SrInBF6 (P1)

The starting structure is a calculated one from the Alexandria database (agm005096908).

Method
We optimised the atoms and lattice with plane-wave rVV10 in our DFT code. We then ran the hybrid HSE06 (our DFT code) on the result.

Computing times, on virtual CPUs of a shared AMD EPYC server
Method | k-points | One run
rVV10 (our DFT code) | 6×6×4 | 91 s on 1 CPU
TM (VASP) | 6×6×4 | not given
HSE06 (our DFT code) | 4×4×2 | 1.7 min on 1 CPU
One run is the wall time to compute the 9-atom cell from scratch, at fixed geometry with those k-points, plus any analysis of its bands, orbitals and charges, which differs between methods. Semilocal runs correct the energies, forces and stresses of HSE06 (our DFT code) for a coarse k-mesh, and a single run's time leaves them out.

The HSE06 k-mesh is coarse, which can put its gap about 0.05 eV off. The geometry comes from the rVV10 functional, which tends to make lattice constants too large, by up to about 3%.

Structure
data_SrInBF6
_symmetry_space_group_name_H-M 'P1'
_symmetry_Int_Tables_number 1
_cell_length_a 4.494
_cell_length_b 4.953
_cell_length_c 7.458
_cell_angle_alpha 84.61
_cell_angle_beta 85.53
_cell_angle_gamma 70.89
loop_
_atom_site_label
_atom_site_fract_x
_atom_site_fract_y
_atom_site_fract_z
B1 0.2939 0.39 0.2105
F1 0.1124 0.633 0.2995
F2 0.2079 0.4437 0.0225
F3 0.2337 0.1392 0.2788
F4 0.5608 0.8489 0.9227
F5 0.6188 0.3509 0.2143
F6 0.9103 0.2563 0.7128
Sr1 0.992 0.0093 0.9957
In1 0.6176 0.7013 0.6085

Sr has 8 F at 2.33 to 2.76 Å; B has 4 F at 1.40 to 1.46 Å.

Stability
At 0 K, rVV10 finds almost no stiffness against one strain.

Properties
Property | rVV10 | HSE06
Band gap (eV) | 2.89 | 3.84
Formation energy (eV/atom) | −3.026 | n/a
Volume per atom (Å³) | 17.33 | n/a
Harmonic-mean electron mass (m_e) | 0.871 | 0.845
Highest TO phonon at Γ (cm⁻¹) | 1061 | n/a

In rVV10 the gap is nearly direct; the valence edge is mainly In s and F p; the conduction edge is mainly In p. r2SCAN+rVV10 in our DFT code has no result, as it relaxes the crystal to another structure.